Relaxed structures: V5S4

In V5S4, one V atom in 15 (7-fold site) was replaced by Ni or Sn. All runs used one cell of 27 atoms, in which the atoms and the lattice relaxed.

V5S4 (I4/m), relaxed in SOGGA (VASP):
{"group": "I4/m", "cell": {"a": 8.833, "c": 3.097}, "sites": [["S", "8h", 0.0615, 0.2732, 0], ["V", "2a", 0, 0, 0], ["V", "8h", 0.122, 0.7991, 0.5]]}

Ni substituting for V (7-fold site) in V5S4 (I4/m), 1 in 15, relaxed in r2SCAN (our DFT code):
27
Lattice="-4.4497 4.4618 4.7954 4.4497 -4.4618 4.7954 4.4318 4.4439 4.7954" pbc="T T T"
V 0.002 0.005 0.016
V 0.005 0.007 3.197
S 2.38 0.589 3.197
S -0.578 2.426 3.197
S 3.882 -2.036 4.794
V 1.792 -1.072 4.801
V 1.044 1.751 4.84
S 2.051 3.886 4.83
V 5.493 -2.711 6.349
V 0.002 0.005 6.378
S 2.415 0.574 6.401
S -0.568 2.426 6.395
V -2.657 3.39 6.388
V 2.636 5.52 6.403
V 3.385 2.684 6.486
V 1.743 -1.093 7.992
V 7.129 1.011 7.992
V 1.065 1.77 7.992
S 5.045 1.991 7.992
S 1.981 3.907 7.992
Ni -1.071 7.036 7.992
V 3.385 2.684 9.499
S 2.415 0.574 9.584
V 2.636 5.52 9.582
S 0.536 6.531 9.633
S 4.986 2.069 11.147
S 2.051 3.886 11.155

Ni substituting for V (7-fold site) in V5S4 (I4/m), 1 in 15, relaxed in PBEsol (our DFT code):
27
Lattice="-4.4087 4.4341 4.715 4.4087 -4.4341 4.715 4.3863 4.4116 4.715" pbc="T T T"
V 0.004 0.01 3.143
S 2.368 0.549 3.143
S -0.547 2.417 3.143
S 3.865 -2.017 4.718
V 1.787 -1.078 4.721
S 2.017 3.879 4.746
V 4.384 4.411 4.718
V 1.058 1.755 4.75
V 5.467 -2.679 6.251
S 2.399 0.553 6.296
S -0.543 2.417 6.284
V -2.622 3.356 6.281
V 2.595 5.496 6.298
V 3.332 2.657 6.367
V 1.74 -1.094 7.858
V 7.046 1.024 7.858
V 1.063 1.77 7.858
S 4.971 1.97 7.858
S 1.948 3.895 7.858
Ni -1.08 6.953 7.858
V 3.332 2.657 9.35
S 2.399 0.553 9.421
V 2.595 5.496 9.418
S 0.51 6.479 9.476
S 4.918 2.045 10.956
S 2.017 3.879 10.971
V 4.384 4.411 10.999

Ni substituting for V (7-fold site) in V5S4 (I4/m), 1 in 15, relaxed in SOGGA (VASP):
27
Lattice="-4.3957 4.4216 4.6892 4.3957 -4.4216 4.6892 4.3732 4.3991 4.6892" pbc="T T T"
V 0.006 0.01 3.126
S 2.369 0.542 3.126
S -0.538 2.414 3.126
S 3.86 -2.006 4.692
V 1.781 -1.082 4.696
V 1.063 1.751 4.723
S 2.005 3.872 4.717
V 4.372 4.397 4.691
V 5.458 -2.67 6.218
V -2.615 3.339 6.245
S 2.399 0.545 6.262
S -0.535 2.416 6.25
V 3.315 2.649 6.33
V 2.589 5.486 6.261
V 1.737 -1.097 7.815
V 7.024 1.029 7.815
V 1.066 1.765 7.815
S 4.949 1.959 7.815
S 1.937 3.89 7.815
Ni -1.094 6.946 7.815
V 3.315 2.649 9.301
S 2.399 0.545 9.369
V 2.589 5.486 9.37
S 0.502 6.454 9.423
S 4.897 2.032 10.897
S 2.005 3.872 10.914
V 4.372 4.397 10.939

Ni substituting for V (7-fold site) in V5S4 (I4/m), 1 in 15, relaxed in HSE06 (our DFT code):
27
Lattice="-4.4232 4.4331 4.7279 4.4232 -4.4331 4.7279 4.4042 4.4141 4.7279" pbc="T T T"
V 0.004 0.011 0.024
V 0.009 0.001 3.152
S 2.363 0.565 3.152
S -0.567 2.416 3.152
S 3.869 -2.009 4.726
V 1.794 -1.083 4.74
V 1.054 1.744 4.778
S 2.022 3.875 4.765
V 5.477 -2.689 6.254
V 0.004 0.011 6.279
S 2.413 0.56 6.308
S -0.554 2.424 6.306
V -2.629 3.35 6.291
V 2.617 5.499 6.303
V 3.352 2.662 6.395
V 1.744 -1.109 7.88
V 7.075 1.021 7.88
V 1.068 1.76 7.88
S 5.005 1.966 7.88
S 1.962 3.89 7.88
Ni -1.119 6.975 7.88
V 3.352 2.662 9.365
S 2.413 0.56 9.452
V 2.617 5.499 9.457
S 0.531 6.482 9.497
S 4.954 2.049 10.99
S 2.022 3.875 10.995

Sn substituting for V (7-fold site) in V5S4 (I4/m), 1 in 15, relaxed in r2SCAN (our DFT code):
27
Lattice="-4.4689 4.5875 4.8686 4.4689 -4.5875 4.8686 4.4201 4.5392 4.8686" pbc="T T T"
V 0.054 0.013 3.246
S 2.447 0.212 3.246
S -0.508 2.501 3.246
S 3.884 -2.149 4.886
V 1.039 1.773 4.919
V 4.387 4.542 4.899
V 1.815 -1.113 4.997
S 1.904 4.128 5.053
V 5.508 -2.815 6.441
V -2.654 3.474 6.363
S 2.415 0.603 6.51
S -0.585 2.439 6.474
V 3.366 2.752 6.518
V 2.672 5.656 6.588
V 1.817 -1.123 8.114
V 7.105 1.06 8.114
V 1.05 1.812 8.114
S 5.045 2.117 8.114
S 2.025 3.951 8.114
Sn -1.32 7.299 8.114
V 2.672 5.656 9.641
S 2.415 0.603 9.719
V 3.366 2.752 9.71
S 0.6 6.661 9.797
S 1.904 4.128 11.176
S 5.069 2.074 11.3
V 4.387 4.542 11.33

Sn substituting for V (7-fold site) in V5S4 (I4/m), 1 in 15, relaxed in PBEsol (our DFT code):
27
Lattice="-4.4421 4.5361 4.7911 4.4421 -4.5361 4.7911 4.3952 4.4898 4.7911" pbc="T T T"
V 0.059 0.021 3.194
S 2.426 0.199 3.194
S -0.485 2.479 3.194
S 3.877 -2.114 4.803
V 4.358 4.489 4.806
V 1.817 -1.118 4.921
V 1.049 1.776 4.853
S 1.893 4.089 4.969
V 5.491 -2.76 6.326
V -2.625 3.418 6.259
S 2.404 0.58 6.415
S -0.565 2.423 6.376
V 3.338 2.708 6.425
V 2.648 5.612 6.475
V 1.814 -1.118 7.985
V 7.043 1.065 7.985
V 1.053 1.811 7.985
S 5 2.09 7.985
S 2.011 3.933 7.985
Sn -1.313 7.196 7.985
V 3.338 2.708 9.545
V 2.648 5.612 9.496
S 2.404 0.58 9.555
S 0.579 6.57 9.656
S 1.893 4.089 11.002
S 5.022 2.033 11.106
V 4.358 4.489 11.164

Sn substituting for V (7-fold site) in V5S4 (I4/m), 1 in 15, relaxed in SOGGA (VASP):
27
Lattice="-4.4298 4.5208 4.7615 4.4298 -4.5208 4.7615 4.3833 4.4749 4.7615" pbc="T T T"
V 0.058 0.02 3.174
S 2.427 0.209 3.174
S -0.48 2.477 3.174
S 3.873 -2.099 4.772
V 1.056 1.77 4.819
V 4.346 4.474 4.776
V 1.809 -1.121 4.884
S 1.88 4.077 4.933
V -2.621 3.4 6.226
V 5.485 -2.751 6.292
S -0.557 2.422 6.338
S 2.403 0.57 6.376
V 3.323 2.696 6.385
V 2.643 5.599 6.43
V 1.807 -1.12 7.936
V 7.021 1.068 7.936
V 1.056 1.806 7.936
S 4.978 2.077 7.936
S 2 3.927 7.936
Sn -1.307 7.18 7.936
V 2.643 5.599 9.442
S 2.403 0.57 9.496
V 3.323 2.696 9.487
S 0.571 6.536 9.597
S 1.88 4.077 10.938
S 5.001 2.016 11.037
V 4.346 4.474 11.096

Sn substituting for V (7-fold site) in V5S4 (I4/m), 1 in 15, relaxed in HSE06 (our DFT code):
27
Lattice="-4.4516 4.5365 4.7854 4.4516 -4.5365 4.7854 4.4208 4.506 4.7854" pbc="T T T"
V 0.053 0.018 3.19
S 2.448 0.246 3.19
S -0.499 2.493 3.19
S 3.881 -2.095 4.792
V 1.042 1.754 4.839
V 4.391 4.512 4.816
V 1.813 -1.113 4.908
S 1.891 4.088 4.97
V 5.494 -2.782 6.327
V -2.638 3.423 6.258
S 2.425 0.588 6.399
S -0.571 2.441 6.374
V 3.352 2.707 6.415
V 2.687 5.616 6.46
V 1.818 -1.127 7.976
V 7.081 1.066 7.976
V 1.058 1.823 7.976
S 5.032 2.096 7.976
S 2.014 3.938 7.976
Sn -1.306 7.243 7.976
V 3.352 2.707 9.536
V 2.687 5.616 9.491
S 2.425 0.588 9.552
S 0.614 6.586 9.64
S 1.891 4.088 10.981
S 5.065 2.05 11.097
V 4.391 4.512 11.135
